Relaxed structures: AgInP2Se6

In AgInP2Se6, one Ag atom in 4 was replaced by Mg or Au. All runs used one cell of 40 atoms, in which the atoms and the lattice relaxed.

AgInP2Se6 (P-31c), relaxed in r2SCAN+D3(BJ):
{"group": "P-31c", "cell": {"a": 6.489, "c": 13.394}, "sites": [["Ag", "2d", "1/3", "2/3", 0.75], ["In", "2a", 0, 0, 0.25], ["P", "4f", "1/3", "2/3", 0.1656], ["Se", "12i", 0.0164, 0.3375, 0.1182]]}

AgInP2Se6 (P-31c), relaxed in rVV10:
{"group": "P-31c", "cell": {"a": 6.622, "c": 13.292}, "sites": [["Ag", "2c", "1/3", "2/3", 0.25], ["In", "2a", 0, 0, 0.25], ["P", "4f", "1/3", "2/3", 0.6631], ["Se", "12i", 0.0156, 0.3381, 0.614]]}

AgInP2Se6 (P-31c), relaxed in r2SCAN+D4:
{"group": "P-31c", "cell": {"a": 6.499, "c": 13.511}, "sites": [["Ag", "2d", "1/3", "2/3", 0.75], ["In", "2a", 0, 0, 0.25], ["P", "4f", "1/3", "2/3", 0.1663], ["Se", "12i", 0.0169, 0.3376, 0.1193]]}

AgInP2Se6 (P-31c), relaxed in HSE06+D3(BJ):
{"group": "P-31c", "cell": {"a": 6.421, "c": 12.96}, "sites": [["Ag", "2d", "1/3", "2/3", 0.75], ["In", "2a", 0, 0, 0.25], ["P", "4f", "1/3", "2/3", 0.1639], ["Se", "12i", 0.0155, 0.3359, 0.1143]]}

Mg substituting for Ag in AgInP2Se6 (P-31c), 1 in 4, relaxed in r2SCAN+D3(BJ):
{"group": "P312", "cell": {"a": 6.505, "c": 26.789}, "sites": [["Ag", "1d", "1/3", "2/3", 0.5], ["Ag", "2i", "2/3", "1/3", 0.2483], ["In", "1a", 0, 0, 0], ["In", "1b", 0, 0, 0.5], ["In", "2g", 0, 0, 0.2519], ["Mg", "1c", "1/3", "2/3", 0], ["P", "2h", "1/3", "2/3", 0.2079], ["P", "2h", "1/3", "2/3", 0.2924], ["P", "2i", "2/3", "1/3", 0.0417], ["P", "2i", "2/3", "1/3", 0.4578], ["Se", "6l", 0.0014, 0.3588, 0.9344], ["Se", "6l", 0.0148, 0.3407, 0.6838], ["Se", "6l", 0.019, 0.3349, 0.1846], ["Se", "6l", 0.3379, 0.017, 0.4342]]}

Mg substituting for Ag in AgInP2Se6 (P-31c), 1 in 4, relaxed in rVV10:
{"group": "P312", "cell": {"a": 6.633, "c": 26.618}, "sites": [["Ag", "1d", "1/3", "2/3", 0.5], ["Ag", "2i", "2/3", "1/3", 0.2459], ["In", "1a", 0, 0, 0], ["In", "1b", 0, 0, 0.5], ["In", "2g", 0, 0, 0.2543], ["Mg", "1c", "1/3", "2/3", 0], ["P", "2h", "1/3", "2/3", 0.2068], ["P", "2h", "1/3", "2/3", 0.2938], ["P", "2i", "2/3", "1/3", 0.0429], ["P", "2i", "2/3", "1/3", 0.4566], ["Se", "6l", 0.0032, 0.3617, 0.9324], ["Se", "6l", 0.0109, 0.3445, 0.6814], ["Se", "6l", 0.0207, 0.3318, 0.1831], ["Se", "6l", 0.3383, 0.0158, 0.4322]]}

Mg substituting for Ag in AgInP2Se6 (P-31c), 1 in 4, relaxed in r2SCAN+D4:
{"group": "P312", "cell": {"a": 6.516, "c": 27.027}, "sites": [["Ag", "1d", "1/3", "2/3", 0.5], ["Ag", "2i", "2/3", "1/3", 0.2488], ["In", "1a", 0, 0, 0], ["In", "1b", 0, 0, 0.5], ["In", "2g", 0, 0, 0.2518], ["Mg", "1c", "1/3", "2/3", 0], ["P", "2h", "1/3", "2/3", 0.2084], ["P", "2h", "1/3", "2/3", 0.2922], ["P", "2i", "2/3", "1/3", 0.0414], ["P", "2i", "2/3", "1/3", 0.4582], ["Se", "6l", 0.0012, 0.3594, 0.935], ["Se", "6l", 0.0157, 0.3405, 0.6842], ["Se", "6l", 0.0191, 0.3356, 0.1853], ["Se", "6l", 0.3381, 0.0175, 0.4348]]}

Au substituting for Ag in AgInP2Se6 (P-31c), 1 in 4, relaxed in r2SCAN+D3(BJ) (doubtful: the result may have an error that comes from the set-up or the analysis):
40
Lattice="6.4965 0.0168 -0.0448 -3.2336 5.6107 0.0769 -0.1761 0.2476 26.8266" pbc="T T T"
Se 2.472 3.649 1.351
Se 5.358 1.674 1.589
Se -1.101 5.576 1.861
P 3.272 1.818 2.225
Au 0.483 3.872 3.021
In 3.073 5.638 3.532
P 3.141 2.025 4.503
Se 0.957 2.146 4.934
Se 4.136 3.853 5.167
Se 4.173 0.314 5.324
Se 1.95 0.143 8.311
Se -1.138 2.126 8.338
Se 1.939 4.046 8.358
P -0.157 3.971 8.996
In 6.33 0.232 10.054
Ag 3.101 2.084 10.064
P -0.146 3.951 11.257
Se 0.848 2.097 11.866
Se -2.239 3.999 11.905
Se 0.963 5.729 11.903
Se 2.012 0.264 15.005
Se 5.219 1.979 14.997
Se 2.141 3.898 15.036
P 3.127 2.04 15.647
Ag -0.099 3.894 16.809
In 3.148 5.777 16.816
P 3.144 2.019 17.908
Se 4.256 0.234 18.519
Se 1.051 1.944 18.556
Se 4.143 3.862 18.551
Se -1.071 2.004 21.727
Se 2.015 3.932 21.733
Se -1.198 5.629 21.766
P -0.079 3.847 22.377
Ag 3.156 1.977 23.448
In 3.172 5.724 23.509
P -0.07 3.827 24.638
Se 0.914 1.968 25.256
Se -2.162 3.881 25.284
Se 1.025 5.617 25.274

Au substituting for Ag in AgInP2Se6 (P-31c), 1 in 4, relaxed in rVV10 (doubtful: the result may have an error that comes from the set-up or the analysis):
40
Lattice="6.6329 0.0235 -0.0447 -3.2961 5.7218 0.0752 -0.1804 0.2464 26.6204" pbc="T T T"
Se 2.525 3.733 1.29
Se 5.479 1.713 1.521
Se -1.116 5.689 1.778
P 3.348 1.864 2.166
Au 0.414 3.95 3.019
In 3.155 5.757 3.516
P 3.216 2.072 4.499
Se 0.979 2.207 4.937
Se 4.236 3.929 5.194
Se 4.255 0.327 5.357
Se 1.984 0.137 8.193
Se -1.151 2.153 8.21
Se 1.987 4.118 8.231
P -0.153 4.04 8.889
In 6.465 0.229 9.992
Ag 3.173 2.121 9.951
P -0.141 4.024 11.198
Se 4.27 0.13 11.785
Se 0.891 2.143 11.827
Se -2.276 4.05 11.867
Se 2.054 0.264 14.835
Se 5.329 2.02 14.827
Se 2.185 3.975 14.861
P 3.192 2.079 15.492
Ag -0.1 3.972 16.666
In 3.215 5.893 16.694
P 3.206 2.061 17.801
Se 4.328 0.232 18.434
Se 1.068 1.998 18.466
Se 4.24 3.933 18.463
Se -1.087 2.042 21.507
Se 2.067 4.012 21.512
Se -1.216 5.74 21.546
P -0.072 3.924 22.174
Ag 3.229 2.023 23.244
In 3.245 5.843 23.344
P -0.064 3.904 24.484
Se 0.957 2.014 25.119
Se 1.035 5.744 25.137
Se -2.199 3.94 25.151

Au substituting for Ag in AgInP2Se6 (P-31c), 1 in 4, relaxed in r2SCAN+D4 (doubtful: the result may have an error that comes from the set-up or the analysis):
40
Lattice="6.5069 0.017 -0.0452 -3.2387 5.6203 0.0781 -0.1766 0.2503 27.0611" pbc="T T T"
Se 2.48 3.646 1.373
Se 5.365 1.672 1.617
Se -1.098 5.582 1.896
P 3.278 1.818 2.253
Au 0.493 3.881 3.049
In 3.076 5.648 3.562
P 3.146 2.03 4.533
Se 0.96 2.151 4.959
Se 4.137 3.862 5.196
Se 4.181 0.323 5.36
Se 1.954 0.145 8.398
Se -1.142 2.136 8.427
Se 1.938 4.057 8.444
P -0.159 3.982 9.084
In 6.34 0.236 10.139
Ag 3.102 2.093 10.159
P -0.146 3.961 11.346
Se 0.844 2.104 11.956
Se -2.24 4.015 11.995
Se 0.967 5.739 11.992
Se 5.225 1.984 15.144
Se 2.016 0.27 15.151
Se 2.146 3.905 15.183
P 3.132 2.046 15.794
Ag -0.1 3.903 16.961
In 3.153 5.788 16.962
P 3.148 2.025 18.056
Se 4.263 0.239 18.667
Se 1.054 1.945 18.704
Se 4.145 3.869 18.7
Se -1.072 2.01 21.931
Se 2.016 3.939 21.936
Se -1.198 5.637 21.971
P -0.079 3.854 22.581
Ag 3.162 1.981 23.657
In 3.178 5.733 23.712
P -0.069 3.832 24.843
Se 0.913 1.971 25.46
Se -2.162 3.891 25.49
Se 1.032 5.62 25.48
